Monoclinic Ba4AuPS2 from first principles

This crystal was built from Ba4AuPSe2 (P2/m) by replacing Se by S.

How was it computed?
The geometry is from HSE06 (VASP, 520 eV cutoff) under symmetry constraints. Single-point runs followed with r2SCAN-L (VASP). Values from r2SCAN (VASP) and the machine-learned potential MACE-MPA-0 follow a separate relaxation.

Computing times, on virtual CPUs of a shared Intel Xeon server
Method | k-points | One run
HSE06 (VASP) | 2×4×2 | 5.4 min on 12 CPUs
r2SCAN (VASP) | 3×5×3 | 3.4 min on 2 CPUs
r2SCAN-L (VASP) | 3×5×3 | 10 min on 1 CPU
M06 (VASP) | 2×3×2 | 4.1 min on 8 CPUs
MACE-MPA-0 | n/a | under 1 s on 1 CPU
One run is the wall time to compute the 8-atom cell from scratch, at fixed geometry with those k-points, plus any analysis of its bands, orbitals and charges, which differs between methods. Semilocal runs correct the energies, forces and stresses of HSE06 (VASP) for a coarse k-mesh, and a single run's time leaves them out.

The formation energy's elemental references include orthorhombic P and the S8 molecule. r2SCAN-L is an orbital-free form of r2SCAN, which takes the density's Laplacian in place of the kinetic energy density. r2SCAN-L typically makes a semiconductor's gap 0.8 eV too narrow. The HSE06 k-mesh is coarse, which can put its gap about 0.05 eV off.

Where are the atoms?
data_Ba4AuPS2
_symmetry_space_group_name_H-M 'P2/m'
_symmetry_Int_Tables_number 10
_cell_length_a 7.939
_cell_length_b 4.618
_cell_length_c 8.017
_cell_angle_alpha 90
_cell_angle_beta 108.67
_cell_angle_gamma 90
loop_
_atom_site_label
_atom_site_fract_x
_atom_site_fract_y
_atom_site_fract_z
P1 0.5 0.5 0
S1 0 0.5 0.5
S2 0.5 0 0.5
Ba1 0.7379 0 0.2524
Ba2 0.2722 0.5 0.2672
Au1 0 0 0

What does the calculation predict?
Property | Method and value
Band gap (eV) | HSE06 gives 0.87, r2SCAN gives 0.48, r2SCAN-L gives 0.44
Formation energy (eV/atom) | HSE06 gives −1.572, r2SCAN gives −1.691, MACE-MPA-0 gives −1.427
Volume per atom (Å³) | HSE06 gives 34.81, r2SCAN gives 34.80, MACE-MPA-0 gives 35.49
Bulk modulus (GPa) | MACE-MPA-0 gives 34

In HSE06 the gap is indirect; the valence edge is mainly P p; the conduction edge is mainly Au p, Ba d and Ba p. M06 typically makes a semiconductor's gap 0.5 eV too wide. The hybrid M06 in the program VASP disagrees on the band gap, giving 1.52 eV.

What is known of its stability?
At 0 K, MACE-MPA-0 finds no imaginary vibration in a supercell of 64 atoms.